Relaxed structures: PtNi7Si4

In PtNi7Si4, every Ni atom was replaced by Co or Pd. Each began in the structure of PtNi7Si4, and the atoms and the lattice relaxed within its symmetry.

PtPd7Si4 (Pmm2), held on the lattice of PtNi7Si4, relaxed in PBEsol (VASP):
{"group": "Pmm2", "cell": {"a": 3.698, "b": 4.883, "c": 7.476}, "sites": [["Pd", "1a", 0, 0, 0.3101], ["Pd", "1b", 0, 0.5, 0.6896], ["Pd", "1c", 0.5, 0, 0.8096], ["Pd", "2g", 0, 0.2496, 0.9982], ["Pd", "2h", 0.5, 0.2496, 0.5018], ["Pt", "1d", 0.5, 0.5, 0.1904], ["Si", "1a", 0, 0, 0.6303], ["Si", "1b", 0, 0.5, 0.372], ["Si", "1c", 0.5, 0, 0.1295], ["Si", "1d", 0.5, 0.5, 0.8685]]}
